Relaxed structures: Li2CdPbO4

The Li and Pb atoms of Li2CdPbO4 were arranged in different patterns on the sites that they share. All patterns used one cell of 16 atoms with 6 of these sites, and the atoms and the lattice relaxed.

Li2CdPbO4 (P2/m), relaxed in PBEsol (VASP):
{"group": "P2/m", "cell": {"a": 5.394, "b": 3.235, "c": 5.697, "beta": 111.31}, "sites": [["Cd", "1g", 0.5, 0, 0.5], ["Li", "1a", 0, 0, 0], ["Li", "1f", 0, 0.5, 0.5], ["O", "2m", 0.2425, 0, 0.7564], ["O", "2n", 0.2571, 0.5, 0.2243], ["Pb", "1e", 0.5, 0.5, 0]]}

Li2CdPbO4 (Cmmm), relaxed in r2SCAN (VASP):
{"group": "Cmmm", "cell": {"a": 6.54, "b": 8.553, "c": 3.276}, "sites": [["Cd", "2b", 0, 0.5, 0], ["Li", "4f", 0.25, 0.25, 0.5], ["O", "4h", 0.2421, 0, 0.5], ["O", "4i", 0, 0.2411, 0], ["Pb", "2a", 0, 0, 0]]}

Li2CdPbO4 (Cmmm), relaxed in PBEsol (VASP):
{"group": "Cmmm", "cell": {"a": 6.528, "b": 8.543, "c": 3.27}, "sites": [["Cd", "2a", 0, 0, 0], ["Li", "4f", 0.25, 0.25, 0.5], ["O", "4h", 0.2427, 0.5, 0.5], ["O", "4i", 0, 0.2579, 0], ["Pb", "2b", 0, 0.5, 0]]}

Li2CdPbO4 (Imma), Imma order with 62% unlike pairs, relaxed in PBEsol (VASP):
{"group": "Imma", "cell": {"a": 6.318, "b": 9.187, "c": 6.252}, "sites": [["Cd", "4d", 0.25, 0.25, 0.75], ["Li", "4b", 0, 0, 0.5], ["Li", "4c", 0.25, 0.25, 0.25], ["O", "4e", 0, 0.25, 0.0263], ["O", "4e", 0, 0.25, 0.5107], ["O", "8g", 0.25, 0.0081, 0.25], ["Pb", "4a", 0, 0, 0]]}

Li2CdPbO4 (Imma), Imma order with 46% unlike pairs, unstable to distortion according to a learned potential, relaxed in r2SCAN (VASP):
{"group": "Imma", "cell": {"a": 6.286, "b": 6.409, "c": 9.382}, "sites": [["Cd", "4c", 0.25, 0.25, 0.25], ["Li", "4b", 0, 0, 0.5], ["Li", "4d", 0.25, 0.25, 0.75], ["O", "8h", 0, 0.0118, 0.7727], ["O", "8i", 0.2479, 0.25, 0.5002], ["Pb", "4a", 0, 0, 0]]}

Li2CdPbO4 (Imma), Imma order with 46% unlike pairs, unstable to distortion according to a learned potential, relaxed in PBEsol (VASP):
{"group": "Imma", "cell": {"a": 6.294, "b": 6.406, "c": 9.33}, "sites": [["Cd", "4c", 0.25, 0.25, 0.25], ["Li", "4b", 0, 0, 0.5], ["Li", "4d", 0.25, 0.25, 0.75], ["O", "8h", 0, 0.0111, 0.7709], ["O", "8i", 0.2483, 0.25, 0.5012], ["Pb", "4a", 0, 0, 0]]}
